Relaxed structures: CdO

In CdO, every Cd atom was replaced by Mg or Hg. Each began in the structure of CdO, and the atoms and the lattice relaxed within its symmetry.

CdO (R3m), relaxed in r2SCAN (VASP):
{"group": "R3m", "cell": {"a": 3.633, "c": 25.998}, "sites": [["Cd", "3a", 0, 0, 0.2216], ["Cd", "3a", 0, 0, 0.4439], ["Cd", "3a", 0, 0, 0.9997], ["O", "3a", 0, 0, 0.0848], ["O", "3a", 0, 0, 0.3071], ["O", "3a", 0, 0, 0.529]]}

CdO (R3m), relaxed in PBEsol (VASP):
{"group": "R3m", "cell": {"a": 3.614, "c": 25.963}, "sites": [["Cd", "3a", 0, 0, 0.2218], ["Cd", "3a", 0, 0, 0.444], ["Cd", "3a", 0, 0, 0.9998], ["O", "3a", 0, 0, 0.0847], ["O", "3a", 0, 0, 0.307], ["O", "3a", 0, 0, 0.5289]]}

CdO (R3m), relaxed in LDA (Quantum ESPRESSO):
{"group": "R3m", "cell": {"a": 3.568, "c": 25.559}, "sites": [["Cd", "3a", 0, 0, 0.0003], ["Cd", "3a", 0, 0, 0.5561], ["Cd", "3a", 0, 0, 0.7783], ["O", "3a", 0, 0, 0.471], ["O", "3a", 0, 0, 0.6929], ["O", "3a", 0, 0, 0.9152]]}

CdO (R3m), relaxed in revTPSS (VASP):
{"group": "R3m", "cell": {"a": 3.658, "c": 25.969}, "sites": [["Cd", "3a", 0, 0, 0.0005], ["Cd", "3a", 0, 0, 0.5564], ["Cd", "3a", 0, 0, 0.7787], ["O", "3a", 0, 0, 0.4708], ["O", "3a", 0, 0, 0.6926], ["O", "3a", 0, 0, 0.9148]]}

CdO (R3m), relaxed in vdW-DF (SIESTA):
{"group": "R3m", "cell": {"a": 3.684, "c": 26.5}, "sites": [["Cd", "3a", 0, 0, 0.0001], ["Cd", "3a", 0, 0, 0.5559], ["Cd", "3a", 0, 0, 0.7783], ["O", "3a", 0, 0, 0.4711], ["O", "3a", 0, 0, 0.6932], ["O", "3a", 0, 0, 0.9153]]}

MgO (R3m), relaxed in r2SCAN (VASP):
{"group": "R3m", "cell": {"a": 3.252, "c": 23.193}, "sites": [["Mg", "3a", 0, 0, 0.5562], ["Mg", "3a", 0, 0, 0.7787], ["Mg", "3a", 0, 0, 0], ["O", "3a", 0, 0, 0.4711], ["O", "3a", 0, 0, 0.6929], ["O", "3a", 0, 0, 0.915]]}

MgO (R3m), relaxed in PBEsol (VASP):
{"group": "R3m", "cell": {"a": 3.263, "c": 23.249}, "sites": [["Mg", "3a", 0, 0, 0.5562], ["Mg", "3a", 0, 0, 0.7788], ["Mg", "3a", 0, 0, 0], ["O", "3a", 0, 0, 0.4711], ["O", "3a", 0, 0, 0.6928], ["O", "3a", 0, 0, 0.9149]]}

MgO (R3m), relaxed in LDA (Quantum ESPRESSO):
{"group": "R3m", "cell": {"a": 3.228, "c": 22.969}, "sites": [["Mg", "3a", 0, 0, 0], ["Mg", "3a", 0, 0, 0.5563], ["Mg", "3a", 0, 0, 0.7788], ["O", "3a", 0, 0, 0.4711], ["O", "3a", 0, 0, 0.6928], ["O", "3a", 0, 0, 0.9148]]}

MgO (R3m), relaxed in revTPSS (VASP):
{"group": "R3m", "cell": {"a": 3.28, "c": 23.273}, "sites": [["Mg", "3a", 0, 0, 0.221], ["Mg", "3a", 0, 0, 0.4437], ["Mg", "3a", 0, 0, 0.9999], ["O", "3a", 0, 0, 0.0853], ["O", "3a", 0, 0, 0.3074], ["O", "3a", 0, 0, 0.529]]}

MgO (R3m), relaxed in vdW-DF (SIESTA):
{"group": "R3m", "cell": {"a": 3.323, "c": 23.788}, "sites": [["Mg", "3a", 0, 0, 0.0001], ["Mg", "3a", 0, 0, 0.2213], ["Mg", "3a", 0, 0, 0.4439], ["O", "3a", 0, 0, 0.085], ["O", "3a", 0, 0, 0.3071], ["O", "3a", 0, 0, 0.5287]]}

HgO (R3m), relaxed in LDA (Quantum ESPRESSO):
{"group": "R3m", "cell": {"a": 3.759, "c": 24.132}, "sites": [["Hg", "3a", 0, 0, 0.0084], ["Hg", "3a", 0, 0, 0.5632], ["Hg", "3a", 0, 0, 0.7845], ["O", "3a", 0, 0, 0.4647], ["O", "3a", 0, 0, 0.6837], ["O", "3a", 0, 0, 0.9092]]}

HgO (R3m), relaxed in revTPSS (VASP) (doubtful: it relaxed to a cell whose proportions differ from the given one's by over 8%):
{"group": "R3m", "cell": {"a": 3.891, "c": 23.383}, "sites": [["Hg", "3a", 0, 0, 0.2115], ["Hg", "3a", 0, 0, 0.4337], ["Hg", "3a", 0, 0, 0.9874], ["O", "3a", 0, 0, 0.0942], ["O", "3a", 0, 0, 0.3203], ["O", "3a", 0, 0, 0.5391]]}

HgO (R3m), relaxed in vdW-DF (SIESTA) (doubtful: it relaxed to a cell whose proportions differ from the given one's by over 8%):
{"group": "R3m", "cell": {"a": 3.916, "c": 23.693}, "sites": [["Hg", "3a", 0, 0, 0.0128], ["Hg", "3a", 0, 0, 0.5659], ["Hg", "3a", 0, 0, 0.789], ["O", "3a", 0, 0, 0.4605], ["O", "3a", 0, 0, 0.6793], ["O", "3a", 0, 0, 0.9062]]}

HgO (R3m), held on the lattice of CdO, relaxed in r2SCAN (VASP):
{"group": "R3m", "cell": {"a": 3.633, "c": 26.01}, "sites": [["Hg", "3a", 0, 0, 0.221], ["Hg", "3a", 0, 0, 0.4431], ["Hg", "3a", 0, 0, 0.9986], ["O", "3a", 0, 0, 0.0855], ["O", "3a", 0, 0, 0.3081], ["O", "3a", 0, 0, 0.5298]]}

HgO (R3m), held on the lattice of CdO, relaxed in PBEsol (VASP):
{"group": "R3m", "cell": {"a": 3.614, "c": 25.965}, "sites": [["Hg", "3a", 0, 0, 0.001], ["Hg", "3a", 0, 0, 0.5566], ["Hg", "3a", 0, 0, 0.7787], ["O", "3a", 0, 0, 0.4705], ["O", "3a", 0, 0, 0.6922], ["O", "3a", 0, 0, 0.9148]]}

HgO (R3m), held on the lattice of CdO, relaxed in LDA (Quantum ESPRESSO):
{"group": "R3m", "cell": {"a": 3.568, "c": 25.568}, "sites": [["Hg", "3a", 0, 0, 0.0015], ["Hg", "3a", 0, 0, 0.5569], ["Hg", "3a", 0, 0, 0.7789], ["O", "3a", 0, 0, 0.4701], ["O", "3a", 0, 0, 0.6917], ["O", "3a", 0, 0, 0.9146]]}

HgO (R3m), held on the lattice of CdO, relaxed in revTPSS (VASP):
{"group": "R3m", "cell": {"a": 3.658, "c": 25.969}, "sites": [["Hg", "3a", 0, 0, 0.2205], ["Hg", "3a", 0, 0, 0.4427], ["Hg", "3a", 0, 0, 0.9982], ["O", "3a", 0, 0, 0.0859], ["O", "3a", 0, 0, 0.3086], ["O", "3a", 0, 0, 0.5303]]}

HgO (R3m), held on the lattice of CdO, relaxed in vdW-DF (SIESTA):
{"group": "R3m", "cell": {"a": 3.684, "c": 26.498}, "sites": [["Hg", "3a", 0, 0, 0.2218], ["Hg", "3a", 0, 0, 0.4443], ["Hg", "3a", 0, 0, 0.999], ["O", "3a", 0, 0, 0.0843], ["O", "3a", 0, 0, 0.3072], ["O", "3a", 0, 0, 0.5296]]}
